Relaxed structures: RhGe

The crystal structure of RhGe was changed from Pnma to P213, wurtzite or zinc blende. The composition was held, and the atoms and the lattice relaxed within each structure's symmetry.

RhGe (Pnma), relaxed in AM05 (VASP):
{"group": "Pnma", "cell": {"a": 5.674, "b": 3.213, "c": 6.477}, "sites": [["Ge", "4c", 0.1919, 0.25, 0.5606], ["Rh", "4c", 0.0045, 0.25, 0.2018]]}

RhGe (P63mc), unstable to distortion according to a learned potential, relaxed in r2SCAN (VASP):
{"group": "P6_3mc", "cell": {"a": 3.852, "c": 6.351}, "sites": [["Ge", "2b", "1/3", "2/3", 0.375], ["Rh", "2b", "1/3", "2/3", 0.001]]}

RhGe (P63mc), unstable to distortion according to a learned potential, relaxed in PBEsol (GPAW):
{"group": "P6_3mc", "cell": {"a": 3.836, "c": 6.327}, "sites": [["Ge", "2b", "1/3", "2/3", 0.375], ["Rh", "2b", "1/3", "2/3", 0.001]]}

RhGe (F-43m), unstable to distortion according to a learned potential, relaxed in r2SCAN (VASP):
{"group": "F-43m", "cell": {"a": 5.456}, "sites": [["Ge", "4d", 0.25, 0.25, 0.75], ["Rh", "4a", 0, 0, 0]]}

RhGe (F-43m), unstable to distortion according to a learned potential, relaxed in PBEsol (GPAW):
{"group": "F-43m", "cell": {"a": 5.434}, "sites": [["Ge", "4d", 0.25, 0.25, 0.75], ["Rh", "4a", 0, 0, 0]]}

RhGe (F-43m), unstable to distortion according to a learned potential, relaxed in AM05 (VASP):
{"group": "F-43m", "cell": {"a": 5.439}, "sites": [["Ge", "4d", 0.25, 0.25, 0.75], ["Rh", "4a", 0, 0, 0]]}
